Relaxed structures: CoSi

Biaxial strain was applied to CoSi in the (001) plane. Positive strain is tensile. The atoms and the rest of the lattice relaxed, so that the only stress is the imposed one.

CoSi (P213), -1.5% biaxial strain in the (001) plane, relaxed in PBEsol (VASP):
{"group": "P2_12_12_1", "cell": {"a": 4.32, "b": 4.32, "c": 4.441}, "sites": [["Co", "4a", 0.1463, 0.1464, 0.1458], ["Si", "4a", 0.1556, 0.3436, 0.6571]]}

CoSi (P213), -4.5% biaxial strain in the (001) plane, relaxed in PBEsol (VASP):
{"group": "P2_12_12_1", "cell": {"a": 4.189, "b": 4.189, "c": 4.575}, "sites": [["Co", "4a", 0.1459, 0.1472, 0.1448], ["Si", "4a", 0.153, 0.3439, 0.6578]]}

CoSi (P213), -4.5% biaxial strain in the (001) plane, other dimensions held, relaxed in PBEsol (VASP):
{"group": "P2_12_12_1", "cell": {"a": 4.189, "b": 4.189, "c": 4.386}, "sites": [["Co", "4a", 0.1474, 0.1487, 0.1469], ["Si", "4a", 0.1541, 0.3432, 0.6558]]}
